Computed properties of SrPt2Al (R-3m)

The starting structure is a calculated one from the Alexandria database (agm002197763).

The geometry is from r2SCAN (our DFT code, 500 eV cutoff) under symmetry constraints. Values from PBEsol (our DFT code) follow a separate relaxation.

Computing times, on virtual CPUs of a shared AMD EPYC server
Method | k-points | One run
r2SCAN (our DFT code) | 11×11×11 | 52 s on 1 CPU
PBEsol (our DFT code) | 11×11×11 | 32 s on 1 CPU
MS-PBEl (VASP) | 11×11×11 | not given
r2SCAN+SOC (our DFT code) | 11×11×11 | 84 s on 1 CPU
HSE06 (our DFT code) | 9×9×9 | 36 s on 6 CPUs
HSE12s (our DFT code) | 9×9×9 | 40 s on 6 CPUs
One run is the wall time to compute the 4-atom cell from scratch, at fixed geometry with those k-points, plus any analysis of its bands, orbitals and charges, which differs between methods.

The plasma energy is the unscreened one, from the bands' slopes on the Fermi surface, which was sampled on a fine grid of its own, and not on the k-mesh. It is not the plasmon's energy, which is shifted by transitions between bands. Among metals that have been measured, Drude fits to optical data mostly come within 10% of such values for simple and noble metals. They are up to about 40% lower for transition metals and their compounds, and lower still for strongly correlated ones. The mean over directions is a root mean square, and can be far from the value in any one direction: here the values in the basal plane and along c differ by a factor of up to 2.0. Spin-orbit coupling can matter with Pt: in tests on metals with 5d elements, it lowered the plasma energy by 5% typically and 17% at most. The resistivity is only the part that phonons cause in a perfect, ordered crystal, by the Boltzmann equation with harmonic phonons and no thermal expansion. In tests, half of 74 compounds measured 1.1 to 2 times r2SCAN's value, or 1.2 to 2.1 times PBEsol's, in part from their defects. A quarter measured more, carbides often several times as much, and a few about a third less than was computed. Spin-orbit coupling is left out, and can matter with Pt: in tests with Ta, W, Re, Ir and Pt, leaving it out put the resistivity 4 to 36% low. The mean over directions is the inverse of the mean conductivity, and is near a polycrystal's value.

The crystal is trigonal (R-3m). Its primitive cell in extended XYZ format, in Å:
4
Lattice="-4.3273 0 0 2.1637 -3.7476 0 2.1637 1.2492 5.4123" pbc="T T T"
Al 2.164 -1.249 2.706
Sr 0 0 0
Pt 0 0 3.274
Pt 0 -2.498 2.138

At 0 K, r2SCAN finds no imaginary vibration in a supercell of 256 atoms.

Property | Method and value
Formation energy (eV/atom) | r2SCAN gives −0.985, PBEsol gives −0.854
Volume per atom (Å³) | r2SCAN gives 21.94, PBEsol gives 21.47
Resistivity from phonons at 300 K (mean over directions), in μΩ cm | r2SCAN gives 12.7, PBEsol gives 12.2
Drude plasma energy (mean over directions), in eV | r2SCAN gives 5.07, PBEsol gives 5.00

It has no band gap in r2SCAN. It has none in HSE06 or HSE12s either.